Relaxed structures: K2MgCoH6

Films of K2MgCoH6 with (11-20) faces were cut to different thicknesses. Each has the bulk's composition, and bare surfaces. Indices refer to the conventional cell of the ordered crystal (P-3m1). The in-plane lattice was held at the bulk's, and all atoms relaxed.

The (11-20) surface of K2MgCoH6 (P-3m1), 5.7 Å film, relaxed in r2SCAN:
20
Lattice="4.8192 0 0 0 9.9855 0 0 0 18.153" pbc="T T F"
H 1.566 4.387 6.93
H 3.251 5.597 6.929
K 1.667 1.814 7.278
K 3.154 8.171 7.278
Mg 4.818 4.992 7.959
H 3.316 3.702 8.106
Co 2.408 4.993 8.085
H 1.501 6.283 8.105
H 3.325 0.656 8.98
H 1.496 9.328 8.981
H 1.494 4.336 9.173
H 3.323 5.65 9.172
H 1.504 1.29 10.047
H 3.318 8.695 10.048
Co 2.411 0 10.068
Mg 0.001 0 10.194
K 3.153 3.179 10.875
K 1.665 6.807 10.875
H 3.253 0.605 11.223
H 1.568 9.381 11.224

The (11-20) surface of K2MgCoH6 (P-3m1), 5.7 Å film, relaxed in PBEsol:
20
Lattice="4.8208 0 0 0 9.9252 0 0 0 18.153" pbc="T T F"
H 1.601 4.363 6.886
H 3.219 5.561 6.885
K 1.614 1.805 7.354
K 3.21 8.119 7.356
Mg 4.82 4.962 7.925
H 3.301 3.664 8.082
Co 2.41 4.963 8.063
H 1.518 6.261 8.08
H 3.314 0.67 9.001
H 1.508 9.254 9.001
H 1.507 4.292 9.152
H 3.313 5.634 9.152
Co 2.411 0 10.09
H 1.52 1.298 10.071
H 3.303 8.627 10.073
Mg 0.001 0.001 10.228
K 3.207 3.158 10.799
K 1.611 6.768 10.797
H 3.22 0.6 11.267
H 1.602 9.327 11.268

The (11-20) surface of K2MgCoH6 (P-3m1), 5.7 Å film, relaxed in r2SCAN+rVV10:
20
Lattice="4.806 0 0 0 9.8991 0 0 0 18.153" pbc="T T F"
H 1.563 4.347 6.932
H 3.244 5.552 6.932
K 1.637 1.789 7.289
K 3.17 8.109 7.29
Mg 0 4.949 7.959
H 3.309 3.657 8.11
Co 2.403 4.949 8.09
H 1.497 6.242 8.109
H 3.319 0.657 8.975
H 1.486 9.242 8.975
H 1.486 4.292 9.178
H 3.32 5.607 9.178
H 1.496 1.293 10.043
H 3.309 8.607 10.044
Co 2.403 0 10.063
Mg 0 0 10.194
K 3.169 3.16 10.864
K 1.636 6.739 10.863
H 3.243 0.603 11.221
H 1.562 9.297 11.221

The (11-20) surface of K2MgCoH6 (P-3m1), 8.6 Å film, relaxed in r2SCAN:
30
Lattice="4.8192 0 0 0 9.9855 0 0 0 21.0181" pbc="T T F"
H 1.61 4.321 6.624
H 3.208 5.663 6.624
K 1.615 1.732 7.548
Mg 0 4.992 7.513
K 3.203 8.253 7.548
H 3.349 3.712 7.776
Co 2.409 4.992 7.771
H 1.47 6.273 7.776
H 1.481 4.317 8.852
H 3.337 5.668 8.852
H 3.328 0.639 9.359
H 1.491 9.347 9.359
Mg 0 0 10.509
Co 2.41 0 10.509
H 1.508 1.321 10.509
K 3.435 3.305 10.509
K 1.384 6.68 10.509
H 3.311 8.665 10.509
H 3.328 0.638 11.659
H 1.491 9.347 11.659
H 1.482 4.317 12.166
H 3.338 5.668 12.166
H 3.349 3.712 13.242
Co 2.41 4.993 13.247
H 1.47 6.274 13.242
K 1.616 1.732 13.47
Mg 0 4.993 13.505
K 3.204 8.254 13.47
H 1.611 4.322 14.394
H 3.209 5.664 14.394

The (11-20) surface of K2MgCoH6 (P-3m1), 8.6 Å film, relaxed in PBEsol:
30
Lattice="4.8208 0 0 0 9.9252 0 0 0 21.0181" pbc="T T F"
H 1.646 4.293 6.616
H 3.174 5.632 6.616
Mg 0 4.962 7.522
K 1.582 1.729 7.614
K 3.238 8.195 7.614
H 3.325 3.673 7.785
Co 2.41 4.962 7.781
H 1.495 6.252 7.785
H 1.496 4.285 8.866
H 3.324 5.64 8.866
H 3.309 0.638 9.352
H 1.511 9.287 9.353
Mg 0 0 10.509
Co 2.41 0 10.509
H 1.533 1.328 10.509
K 3.443 3.298 10.509
K 1.378 6.627 10.509
H 3.288 8.597 10.509
H 3.309 0.638 11.666
H 1.511 9.288 11.666
H 1.497 4.286 12.152
H 3.324 5.64 12.152
H 3.326 3.673 13.233
Co 2.411 4.963 13.237
H 1.496 6.252 13.233
K 1.582 1.73 13.404
K 3.239 8.196 13.404
Mg 0 4.963 13.496
H 1.646 4.294 14.402
H 3.175 5.632 14.402

The (11-20) surface of K2MgCoH6 (P-3m1), 8.6 Å film, relaxed in r2SCAN+rVV10:
30
Lattice="4.806 0 0 0 9.8991 0 0 0 21.0181" pbc="T T F"
H 1.608 4.278 6.638
H 3.198 5.621 6.638
Mg 0 4.949 7.524
K 1.593 1.71 7.577
K 3.213 8.189 7.577
H 3.341 3.667 7.791
Co 2.403 4.949 7.787
H 1.465 6.232 7.791
H 1.475 4.273 8.87
H 3.33 5.626 8.87
H 3.323 0.639 9.357
H 1.483 9.26 9.357
Mg 0 0 10.509
Co 2.403 0 10.509
H 1.503 1.324 10.509
K 3.447 3.283 10.509
K 1.359 6.616 10.509
H 3.303 8.575 10.509
H 3.323 0.639 11.661
H 1.483 9.26 11.661
H 1.475 4.274 12.148
H 3.331 5.626 12.148
H 3.341 3.668 13.227
Co 2.403 4.95 13.231
H 1.465 6.232 13.227
K 1.593 1.711 13.441
K 3.213 8.189 13.441
Mg 0 4.95 13.494
H 1.608 4.278 14.38
H 3.198 5.621 14.38

The (11-20) surface of K2MgCoH6 (P-3m1), 11.5 Å film, relaxed in r2SCAN:
40
Lattice="4.8192 0 0 0 9.9855 0 0 0 23.8832" pbc="T T F"
H 1.604 4.336 6.669
H 3.215 5.649 6.669
K 1.669 1.745 7.443
K 3.15 8.239 7.442
Mg 0 4.992 7.586
H 3.344 3.714 7.83
Co 2.409 4.992 7.818
H 1.475 6.27 7.83
H 1.484 4.317 8.898
H 3.335 5.668 8.898
H 3.288 0.648 9.297
H 1.531 9.337 9.297
Mg 0 0 10.328
H 1.502 1.315 10.442
H 3.317 8.67 10.442
Co 2.41 0 10.451
K 3.379 3.332 10.581
K 1.441 6.653 10.581
H 3.367 0.647 11.582
H 1.453 9.338 11.582
H 1.453 4.346 12.302
H 3.366 5.64 12.302
K 1.441 1.661 13.302
K 3.379 8.325 13.303
H 3.317 3.678 13.441
Co 2.41 4.993 13.432
H 1.502 6.308 13.441
Mg 0 4.993 13.555
H 1.531 4.345 14.586
H 3.288 5.641 14.586
H 3.336 0.676 14.985
H 1.484 9.31 14.985
Co 2.41 0 16.065
H 1.475 1.278 16.053
H 3.345 8.708 16.053
Mg 0 0.001 16.297
K 3.15 3.247 16.44
K 1.67 6.739 16.441
H 3.215 0.657 17.214
H 1.604 9.329 17.214

The (11-20) surface of K2MgCoH6 (P-3m1), 11.5 Å film, relaxed in PBEsol:
40
Lattice="4.8208 0 0 0 9.9252 0 0 0 23.8832" pbc="T T F"
H 1.64 4.309 6.666
H 3.181 5.615 6.666
K 1.631 1.743 7.516
K 3.19 8.181 7.516
Mg 0 4.962 7.603
H 3.322 3.675 7.847
Co 2.41 4.962 7.834
H 1.498 6.249 7.847
H 1.5 4.282 8.917
H 3.32 5.642 8.917
H 3.27 0.652 9.301
H 1.551 9.273 9.301
Mg 0 0 10.349
H 1.528 1.321 10.449
H 3.293 8.604 10.449
Co 2.41 0 10.457
K 3.384 3.317 10.589
K 1.437 6.608 10.588
H 3.341 0.644 11.595
H 1.48 9.281 11.595
H 1.48 4.319 12.288
H 3.341 5.607 12.288
K 1.437 1.646 13.295
K 3.384 8.28 13.295
H 3.293 3.641 13.434
Co 2.41 4.963 13.426
H 1.528 6.284 13.434
Mg 0 4.963 13.534
H 1.551 4.311 14.582
H 3.27 5.615 14.582
H 3.321 0.681 14.966
H 1.5 9.246 14.966
Co 2.41 0.001 16.049
H 1.499 1.287 16.036
H 3.322 8.639 16.036
Mg 0 0.001 16.28
K 3.19 3.22 16.367
K 1.631 6.707 16.367
H 3.181 0.653 17.218
H 1.64 9.273 17.218

The (11-20) surface of K2MgCoH6 (P-3m1), 11.5 Å film, relaxed in r2SCAN+rVV10:
40
Lattice="4.806 0 0 0 9.8991 0 0 0 23.8832" pbc="T T F"
H 1.601 4.293 6.694
H 3.205 5.606 6.694
K 1.649 1.724 7.48
K 3.157 8.175 7.48
Mg 0 4.949 7.61
Co 2.403 4.949 7.846
H 3.336 3.67 7.857
H 1.47 6.229 7.857
H 1.478 4.272 8.927
H 3.328 5.627 8.927
H 3.283 0.649 9.305
H 1.523 9.25 9.305
Mg 0 0 10.341
H 1.497 1.318 10.449
H 3.308 8.581 10.449
Co 2.403 0 10.459
K 3.387 3.306 10.593
K 1.419 6.593 10.593
H 3.358 0.648 11.593
H 1.448 9.251 11.593
H 1.448 4.302 12.29
H 3.358 5.597 12.29
K 1.419 1.644 13.29
K 3.387 8.256 13.29
H 3.309 3.632 13.434
Co 2.403 4.95 13.424
H 1.498 6.268 13.434
Mg 0 4.95 13.542
H 1.523 4.301 14.578
H 3.283 5.599 14.578
H 3.328 0.677 14.956
H 1.478 9.222 14.956
Co 2.403 0 16.038
H 1.47 1.28 16.026
H 3.336 8.62 16.026
Mg 0 0 16.273
K 3.157 3.226 16.403
K 1.649 6.674 16.403
H 3.205 0.657 17.19
H 1.601 9.243 17.19
